Computed properties of GaAl5NAs5 (P3m1)

GaAl5NAs5 was built from GaAl5PAs5 (P3m1; itself made from AlAs by substitution) by replacing P by N.

HSE06: hybrid DFT (our DFT code), gave the structure
r2SCAN: meta-GGA DFT (our DFT code), relaxed for itself
SevenNet-l3i5: machine-learned potential, relaxed for itself

Computing times, on virtual CPUs of a shared AMD EPYC server
Method | k-points | One run
HSE06 (our DFT code) | 7×7×1 | 96 s on 2 CPUs
r2SCAN (our DFT code) | 7×7×1 | 34 s on 1 CPU
HSEsol (VASP) | 4×4×1 | not given
SevenNet-l3i5 | n/a | under 1 s on 1 CPU
One run is the wall time to compute the 12-atom cell from scratch, at fixed geometry with those k-points, plus any analysis of its bands, orbitals and charges, which differs between methods. Semilocal runs correct the energies, forces and stresses of HSEsol (VASP) for a coarse k-mesh, and a single run's time leaves them out.

A machine-learned potential finds that this structure, once disturbed, distorts and gains at least 91 meV per atom.

data_GaAl5NAs5
_symmetry_space_group_name_H-M 'P3m1'
_symmetry_Int_Tables_number 156
_cell_length_a 3.881
_cell_length_b 3.881
_cell_length_c 19.001
_cell_angle_alpha 90
_cell_angle_beta 90
_cell_angle_gamma 120
loop_
_atom_site_label
_atom_site_fract_x
_atom_site_fract_y
_atom_site_fract_z
Al1 0.6667 0.3333 0.1712
Al2 0.3333 0.6667 0.3473
Al3 0.6667 0.3333 0.5255
Al4 0.3333 0.6667 0.6447
Al5 0.6667 0.3333 0.8192
N1 0.6667 0.3333 0.6233
Ga1 0.3333 0.6667 0.9957
As1 0.3333 0.6667 0.1251
As2 0.6667 0.3333 0.3009
As3 0.3333 0.6667 0.4767
As4 0.3333 0.6667 0.7734
As5 0.6667 0.3333 0.9489

Band gap (eV): HSE06 gives 0.56, r2SCAN gives 0.33
Formation energy (eV/atom): HSE06 gives −0.501, r2SCAN gives −0.528, SevenNet-l3i5 gives −0.396
Volume per atom (Å³): HSE06 gives 20.65, r2SCAN gives 20.61, SevenNet-l3i5 gives 21.29
Harmonic-mean electron mass (m_e): r2SCAN gives 0.124

In HSE06 the gap is direct. Local-orbital LDA in the program SIESTA disagrees on the band gap, giving 0.00 eV. WC in the program ABINIT disagrees on the band gap, giving 0.00 eV.

At 0 K, HSE06 finds a vibration that is very soft or unstable.